Relaxed structures: AlBN2

A uniaxial stress strained AlBN2 along [0001]. Positive strain is tensile. Indices refer to the conventional cell of the ordered crystal (R3m). On the cubic axes of the simpler crystal in which B and Al aren't told apart, [0001] is of the type <111>. The atoms and the rest of the lattice relaxed, so that the only stress is the imposed one.

AlBN2 (R3m), -0.5% uniaxial strain along [0001], relaxed in LDA (CP2K):
{"group": "R3m", "cell": {"a": 2.82, "c": 13.811}, "sites": [["Al", "3a", 0, 0, 0.9992], ["B", "3a", 0, 0, 0.5041], ["N", "3a", 0, 0, 0.1333], ["N", "3a", 0, 0, 0.6134]]}

AlBN2 (R3m), +0.5% uniaxial strain along [0001], relaxed in LDA (CP2K):
{"group": "R3m", "cell": {"a": 2.816, "c": 13.95}, "sites": [["Al", "3a", 0, 0, 0.0007], ["B", "3a", 0, 0, 0.4957], ["N", "3a", 0, 0, 0.3869], ["N", "3a", 0, 0, 0.8667]]}

AlBN2 (R3m), +1% uniaxial strain along [0001], relaxed in LDA (CP2K):
{"group": "R3m", "cell": {"a": 2.814, "c": 14.019}, "sites": [["Al", "3a", 0, 0, 0.9994], ["B", "3a", 0, 0, 0.5044], ["N", "3a", 0, 0, 0.1333], ["N", "3a", 0, 0, 0.613]]}

AlBN2 (R3m), +1% uniaxial strain along [0001], other dimensions held, relaxed in LDA (CP2K):
{"group": "R3m", "cell": {"a": 2.818, "c": 14.019}, "sites": [["Al", "3a", 0, 0, 0.9993], ["B", "3a", 0, 0, 0.5044], ["N", "3a", 0, 0, 0.1333], ["N", "3a", 0, 0, 0.613]]}
